Relaxed structures: CrIrNi

Films of CrIrNi with (010) faces were cut to different thicknesses. Each has the bulk's composition, and bare surfaces. Indices refer to the conventional cell of the ordered crystal (P21/m). The in-plane lattice was held at the bulk's, and all atoms relaxed.

The (010) surface of CrIrNi (P21/m), 4.2 Å film, relaxed in r2SCAN:
6
Lattice="4.454 -0.0013 0 -2.2242 3.8774 0 0 0 15.0751" pbc="T T F"
Ir 2.559 1.94 6.541
Ni 0.364 3.256 6.523
Cr 0.313 0.597 6.617
Ir -0.329 1.936 8.534
Cr 1.917 3.279 8.459
Ni 1.866 0.62 8.552

The (010) surface of CrIrNi (P21/m), 4.2 Å film, relaxed in PBEsol:
6
Lattice="4.4475 0.0001 0 -2.2198 3.8582 0 0 0 15.0751" pbc="T T F"
Ir 2.549 1.949 6.545
Ni 0.368 3.252 6.522
Cr 0.338 0.626 6.607
Ir -0.322 1.909 8.53
Cr 1.889 3.232 8.468
Ni 1.86 0.607 8.553

The (010) surface of CrIrNi (P21/m), 6.2 Å film, relaxed in r2SCAN:
9
Lattice="4.454 -0.0013 0 -2.2242 3.8774 0 0 0 17.1502" pbc="T T F"
Ir 2.555 1.95 6.547
Ni 0.361 3.259 6.514
Cr 0.343 0.633 6.609
Ni 1.853 0.612 8.575
Ir -0.285 1.978 8.575
Cr 1.872 3.246 8.575
Cr 0.343 0.633 10.541
Ir 2.555 1.95 10.603
Ni 0.361 3.259 10.636

The (010) surface of CrIrNi (P21/m), 6.2 Å film, relaxed in PBEsol:
9
Lattice="4.4475 0.0001 0 -2.2198 3.8582 0 0 0 17.1502" pbc="T T F"
Ni 0.364 3.245 6.526
Cr 0.35 0.637 6.604
Ir 2.552 1.947 6.554
Ni 1.843 0.606 8.575
Ir -0.289 1.955 8.575
Cr 1.863 3.22 8.575
Cr 0.35 0.637 10.546
Ir 2.552 1.947 10.596
Ni 0.364 3.245 10.625

The (010) surface of CrIrNi (P21/m), 8.3 Å film, relaxed in r2SCAN:
12
Lattice="4.454 -0.0013 0 -2.2242 3.8774 0 0 0 19.2252" pbc="T T F"
Ir 2.558 1.93 6.528
Ni 0.37 3.251 6.507
Cr 0.356 0.617 6.599
Cr 1.871 3.215 8.53
Ni 1.867 0.599 8.589
Ir -0.3 1.942 8.558
Ni 0.363 3.277 10.637
Cr 0.359 0.661 10.695
Ir 2.53 1.934 10.667
Cr 1.874 3.26 12.626
Ni 1.86 0.625 12.719
Ir -0.329 1.946 12.697

The (010) surface of CrIrNi (P21/m), 8.3 Å film, relaxed in PBEsol:
12
Lattice="4.4475 0.0001 0 -2.2198 3.8582 0 0 0 19.2252" pbc="T T F"
Ir 2.56 1.934 6.542
Ni 0.378 3.244 6.521
Cr 0.369 0.629 6.6
Cr 1.863 3.199 8.543
Ni 1.859 0.6 8.592
Ir -0.301 1.929 8.565
Ni 0.368 3.259 10.633
Cr 0.364 0.659 10.682
Ir 2.528 1.929 10.661
Cr 1.859 3.23 12.625
Ni 1.85 0.615 12.705
Ir -0.332 1.924 12.683

The (010) surface of CrIrNi (P21/m), 10.4 Å film, relaxed in r2SCAN:
15
Lattice="4.454 -0.0013 0 -2.2242 3.8774 0 0 0 21.3003" pbc="T T F"
Ir 2.548 1.939 6.531
Ni 0.36 3.257 6.5
Cr 0.346 0.624 6.603
Ir -0.294 1.962 8.549
Cr 1.863 3.223 8.536
Ni 1.866 0.606 8.591
Cr 0.364 0.686 10.65
Ir 2.554 1.959 10.65
Ni 0.349 3.281 10.65
Ni 1.866 0.606 12.71
Ir -0.294 1.962 12.751
Cr 1.863 3.223 12.764
Cr 0.346 0.624 14.697
Ir 2.548 1.939 14.769
Ni 0.36 3.257 14.801

The (010) surface of CrIrNi (P21/m), 10.4 Å film, relaxed in PBEsol:
15
Lattice="4.4475 0.0001 0 -2.2198 3.8582 0 0 0 21.3003" pbc="T T F"
Ir 2.547 1.94 6.548
Ni 0.366 3.246 6.52
Cr 0.358 0.633 6.605
Cr 1.854 3.202 8.55
Ni 1.855 0.602 8.597
Ir -0.298 1.942 8.559
Cr 0.366 0.678 10.65
Ir 2.55 1.948 10.65
Ni 0.353 3.258 10.65
Ni 1.855 0.602 12.704
Ir -0.298 1.942 12.741
Cr 1.854 3.202 12.75
Cr 0.358 0.633 14.695
Ir 2.547 1.94 14.752
Ni 0.366 3.246 14.781
